Orthorhombic Zr2HfTi3O2 from first principles

This crystal was built from ZrTi2O (Cmmm) by replacing 25% of the Ti by Hf in an ordered pattern.

Structure relaxed by r2SCAN in a DFT program. Relaxed separately: PBEsol and the machine-learned potential MACE-MPA-0.

Computing times, on virtual CPUs of a shared AMD EPYC server
Method | k-points | One run
r2SCAN | 10×10×10 | 3.4 min on 1 CPU
PBEsol | 10×10×10 | 2.1 min on 1 CPU
r2SCAN (second run) | 10×10×10 | 1.7 min on 1 CPU
MACE-MPA-0 | n/a | under 1 s on 1 CPU
PBEsol+DMFT (w2dynamics) | 8×8×8 | not given
One run is the wall time to compute the 8-atom cell from scratch, at fixed geometry with those k-points, plus any analysis of its bands, orbitals and charges, which differs between methods. DMFT's k-points and times are for primitive cells, which can have fewer atoms, and one run covers its bands and all the iterations of its loop.

The density of states is a broadened average over interpolated bands, and can be 20% or more from the value at the Fermi level itself.

The crystal is orthorhombic (Imm2). Its primitive cell in JSON:
{"lattice_angstrom": [[-4.7261, 0.0, 0.0], [2.363, -4.2721, 3.0618], [-2.363, 4.2721, 3.0618]], "species": ["O", "O", "Hf", "Ti", "Ti", "Ti", "Zr", "Zr"], "fractional": [[0.4979, 0.9941, 0.9983], [0.4979, 0.5017, 0.5059], [0.6744, 0.4244, 0.0756], [0.67, 0.92, 0.58], [0.3274, 0.0774, 0.4226], [0.3344, 0.5844, 0.9156], [0.999, 0.9984, 0.0003], [0.999, 0.4997, 0.5016]]}

At 0 K, r2SCAN finds no imaginary vibration at the zone centre. Its r2SCAN energy of mixing from ZrTi2O and ZrHf2O in the Cmmm structure is +11 meV/atom.

Formation energy (eV/atom): r2SCAN gives −1.534, PBEsol gives −1.487, MACE-MPA-0 gives −1.455
Volume per atom (Å³): r2SCAN gives 15.45, PBEsol gives 15.05, MACE-MPA-0 gives 15.61
Bulk modulus (GPa): PBEsol gives 150, MACE-MPA-0 gives 139
Density of states within 0.4 eV of E_F (states/eV per atom): r2SCAN gives 0.53, PBEsol gives 0.59

It has no band gap in r2SCAN, and the states at the Fermi level are mainly Ti d and Zr d. Dynamical mean-field theory (PBEsol+DMFT in w2dynamics; U = 4.6 eV and J = 0.57 eV on Ti d; a static U of 8 eV on O p) describes the paramagnet at 600 K. Such results depend on U and J, and some true Mott insulators stay metals. The paramagnet is a Fermi liquid. It has a mass enhancement of 1.1 and no large unscreened d moment.